Relaxed structures: BaMoO3

In BaMoO3, every Mo atom was replaced by Ti, Cr, Sn or Pb. Each began in the structure of BaMoO3, and the atoms and the lattice relaxed within its symmetry.

BaCrO3 (Pm-3m), spin-polarized, not the ground state, unstable to distortion according to a learned potential, relaxed in PBEsol (Quantum ESPRESSO):
{"group": "Pm-3m", "cell": {"a": 3.887}, "sites": [["Ba", "1b", 0.5, 0.5, 0.5], ["Cr", "1a", 0, 0, 0], ["O", "3d", 0, 0, 0.5]]}

BaPbO3 (Pm-3m), held on the lattice of BaMoO3, relaxed in PBEsol (Quantum ESPRESSO):
{"group": "Pm-3m", "cell": {"a": 4.013}, "sites": [["Ba", "1b", 0.5, 0.5, 0.5], ["O", "3d", 0, 0, 0.5], ["Pb", "1a", 0, 0, 0]]}
